Relaxed structures: Na2SeS

Biaxial strain was applied to Na2SeS in the (10-10) plane. Positive strain is tensile. The atoms and the rest of the lattice relaxed, so that the only stress is the imposed one.

Na2SeS (P63mc), relaxed in HSE06 (VASP):
{"group": "P6_3mc", "cell": {"a": 4.576, "c": 10.521}, "sites": [["Na", "2a", 0, 0, 0.0041], ["Na", "2b", "1/3", "2/3", 0.2437], ["S", "2b", "1/3", "2/3", 0.6426], ["Se", "2b", "1/3", "2/3", 0.8597]]}

Na2SeS (P63mc), relaxed in r2SCAN (VASP):
{"group": "P6_3mc", "cell": {"a": 4.544, "c": 10.472}, "sites": [["Na", "2a", 0, 0, 0.0042], ["Na", "2b", "1/3", "2/3", 0.2429], ["S", "2b", "1/3", "2/3", 0.6415], ["Se", "2b", "1/3", "2/3", 0.8614]]}

Na2SeS (P63mc), relaxed in LDA (VASP):
{"group": "P6_3mc", "cell": {"a": 4.463, "c": 10.108}, "sites": [["Na", "2a", 0, 0, 0.0056], ["Na", "2b", "1/3", "2/3", 0.243], ["S", "2b", "1/3", "2/3", 0.6365], ["Se", "2b", "1/3", "2/3", 0.8649]]}

Na2SeS (P63mc), -1.6% biaxial strain in the (10-10) plane, relaxed in HSE06 (VASP):
{"group": "Cmc2_1", "cell": {"a": 4.503, "b": 8.006, "c": 10.354}, "sites": [["Na", "4a", 0, 0.0017, 0.9956], ["Na", "4a", 0, 0.3373, 0.7564], ["S", "4a", 0, 0.3317, 0.3592], ["Se", "4a", 0, 0.3324, 0.1389]]}

Na2SeS (P63mc), -1.6% biaxial strain in the (10-10) plane, relaxed in PBEsol (GPAW):
{"group": "Cmc2_1", "cell": {"a": 4.482, "b": 7.981, "c": 10.135}, "sites": [["Na", "4a", 0, 0.0011, 0.9945], ["Na", "4a", 0, 0.3395, 0.7568], ["S", "4a", 0, 0.3297, 0.3634], ["Se", "4a", 0, 0.3301, 0.1353]]}

Na2SeS (P63mc), -1.6% biaxial strain in the (10-10) plane, relaxed in r2SCAN (VASP):
{"group": "Cmc2_1", "cell": {"a": 4.471, "b": 7.953, "c": 10.304}, "sites": [["Na", "4a", 0, 0.0031, 0.9952], ["Na", "4a", 0, 0.3375, 0.7568], ["S", "4a", 0, 0.3309, 0.3606], ["Se", "4a", 0, 0.3327, 0.1374]]}

Na2SeS (P63mc), -1.6% biaxial strain in the (10-10) plane, relaxed in LDA (VASP):
{"group": "Cmc2_1", "cell": {"a": 4.392, "b": 7.831, "c": 9.946}, "sites": [["Na", "4a", 0, 0.0009, 0.9942], ["Na", "4a", 0, 0.3404, 0.757], ["S", "4a", 0, 0.3289, 0.3653], ["Se", "4a", 0, 0.3292, 0.1335]]}

Na2SeS (P63mc), -0.8% biaxial strain in the (10-10) plane, relaxed in HSE06 (VASP):
{"group": "Cmc2_1", "cell": {"a": 4.54, "b": 7.965, "c": 10.438}, "sites": [["Na", "4a", 0, 0.0007, 0.9959], ["Na", "4a", 0, 0.3363, 0.7563], ["S", "4a", 0, 0.3318, 0.3582], ["Se", "4a", 0, 0.3321, 0.1396]]}

Na2SeS (P63mc), -0.8% biaxial strain in the (10-10) plane, relaxed in PBEsol (GPAW):
{"group": "Cmc2_1", "cell": {"a": 4.518, "b": 7.935, "c": 10.218}, "sites": [["Na", "4a", 0, 0.0006, 0.9946], ["Na", "4a", 0, 0.3364, 0.7568], ["S", "4a", 0, 0.3316, 0.3625], ["Se", "4a", 0, 0.3318, 0.1361]]}

Na2SeS (P63mc), -0.8% biaxial strain in the (10-10) plane, relaxed in r2SCAN (VASP):
{"group": "Cmc2_1", "cell": {"a": 4.507, "b": 7.92, "c": 10.387}, "sites": [["Na", "4a", 0, 0.0024, 0.9951], ["Na", "4a", 0, 0.3374, 0.7567], ["S", "4a", 0, 0.3305, 0.3598], ["Se", "4a", 0, 0.3322, 0.1383]]}

Na2SeS (P63mc), -0.8% biaxial strain in the (10-10) plane, relaxed in LDA (VASP):
{"group": "Cmc2_1", "cell": {"a": 4.428, "b": 7.78, "c": 10.027}, "sites": [["Na", "4a", 0, 0.0007, 0.9943], ["Na", "4a", 0, 0.3366, 0.7569], ["S", "4a", 0, 0.3313, 0.3644], ["Se", "4a", 0, 0.3316, 0.1343]]}

Na2SeS (P63mc), +0.8% biaxial strain in the (10-10) plane, relaxed in HSE06 (VASP):
{"group": "Cmc2_1", "cell": {"a": 4.613, "b": 7.888, "c": 10.606}, "sites": [["Na", "4a", 0, 0.0002, 0.0043], ["Na", "4a", 0, 0.3316, 0.7434], ["S", "4a", 0, 0.3337, 0.1434], ["Se", "4a", 0, 0.334, 0.3589]]}

Na2SeS (P63mc), +0.8% biaxial strain in the (10-10) plane, relaxed in PBEsol (GPAW):
{"group": "Cmc2_1", "cell": {"a": 4.591, "b": 7.845, "c": 10.382}, "sites": [["Na", "4a", 0, 0.0006, 0.4949], ["Na", "4a", 0, 0.3305, 0.7568], ["S", "4a", 0, 0.3349, 0.3606], ["Se", "4a", 0, 0.3347, 0.1377]]}

Na2SeS (P63mc), +0.8% biaxial strain in the (10-10) plane, relaxed in r2SCAN (VASP):
{"group": "Cmc2_1", "cell": {"a": 4.58, "b": 7.826, "c": 10.555}, "sites": [["Na", "4a", 0, 0.0032, 0.4952], ["Na", "4a", 0, 0.3301, 0.7565], ["S", "4a", 0, 0.3359, 0.3583], ["Se", "4a", 0, 0.3336, 0.14]]}

Na2SeS (P63mc), +0.8% biaxial strain in the (10-10) plane, relaxed in LDA (VASP):
{"group": "Cmc2_1", "cell": {"a": 4.499, "b": 7.68, "c": 10.188}, "sites": [["Na", "4a", 0, 0.0006, 0.0054], ["Na", "4a", 0, 0.3295, 0.743], ["S", "4a", 0, 0.3357, 0.1374], ["Se", "4a", 0, 0.3355, 0.3642]]}

Na2SeS (P63mc), +1.6% biaxial strain in the (10-10) plane, relaxed in HSE06 (VASP):
{"group": "Cmc2_1", "cell": {"a": 4.65, "b": 7.841, "c": 10.69}, "sites": [["Na", "4a", 0, 0.0032, 0.0041], ["Na", "4a", 0, 0.3287, 0.7433], ["S", "4a", 0, 0.3354, 0.1443], ["Se", "4a", 0, 0.3338, 0.3582]]}

Na2SeS (P63mc), +1.6% biaxial strain in the (10-10) plane, relaxed in PBEsol (GPAW):
{"group": "Cmc2_1", "cell": {"a": 4.628, "b": 7.801, "c": 10.465}, "sites": [["Na", "4a", 0, 0.0013, 0.005], ["Na", "4a", 0, 0.3277, 0.7432], ["S", "4a", 0, 0.3362, 0.1403], ["Se", "4a", 0, 0.3358, 0.3616]]}

Na2SeS (P63mc), +1.6% biaxial strain in the (10-10) plane, relaxed in r2SCAN (VASP):
{"group": "Cmc2_1", "cell": {"a": 4.616, "b": 7.781, "c": 10.639}, "sites": [["Na", "4a", 0, 0.0036, 0.0043], ["Na", "4a", 0, 0.3269, 0.7434], ["S", "4a", 0, 0.3372, 0.1428], ["Se", "4a", 0, 0.3352, 0.3596]]}

Na2SeS (P63mc), +1.6% biaxial strain in the (10-10) plane, relaxed in LDA (VASP):
{"group": "Cmc2_1", "cell": {"a": 4.535, "b": 7.629, "c": 10.269}, "sites": [["Na", "4a", 0, 0.0011, 0.0054], ["Na", "4a", 0, 0.3256, 0.743], ["S", "4a", 0, 0.3379, 0.1382], ["Se", "4a", 0, 0.3378, 0.3634]]}

Na2SeS (P63mc), +1.6% biaxial strain in the (10-10) plane, other dimensions held, relaxed in HSE06 (VASP):
{"group": "Cmc2_1", "cell": {"a": 4.65, "b": 7.927, "c": 10.69}, "sites": [["Na", "4a", 0, 0.0014, 0.0041], ["Na", "4a", 0, 0.3317, 0.7435], ["S", "4a", 0, 0.3335, 0.1442], ["Se", "4a", 0, 0.3331, 0.3582]]}

Na2SeS (P63mc), +1.6% biaxial strain in the (10-10) plane, other dimensions held, relaxed in PBEsol (GPAW):
{"group": "Cmc2_1", "cell": {"a": 4.628, "b": 7.889, "c": 10.465}, "sites": [["Na", "4a", 0, 0.0008, 0.0048], ["Na", "4a", 0, 0.3303, 0.7433], ["S", "4a", 0, 0.3349, 0.1403], ["Se", "4a", 0, 0.3346, 0.3616]]}

Na2SeS (P63mc), +1.6% biaxial strain in the (10-10) plane, other dimensions held, relaxed in r2SCAN (VASP):
{"group": "Cmc2_1", "cell": {"a": 4.616, "b": 7.87, "c": 10.639}, "sites": [["Na", "4a", 0, 0.0031, 0.0041], ["Na", "4a", 0, 0.3303, 0.7429], ["S", "4a", 0, 0.3354, 0.1431], ["Se", "4a", 0, 0.3335, 0.3599]]}

Na2SeS (P63mc), +1.6% biaxial strain in the (10-10) plane, other dimensions held, relaxed in LDA (VASP):
{"group": "Cmc2_1", "cell": {"a": 4.535, "b": 7.731, "c": 10.269}, "sites": [["Na", "4a", 0, 0.0005, 0.0052], ["Na", "4a", 0, 0.3297, 0.7432], ["S", "4a", 0, 0.3354, 0.1383], ["Se", "4a", 0, 0.3354, 0.3634]]}
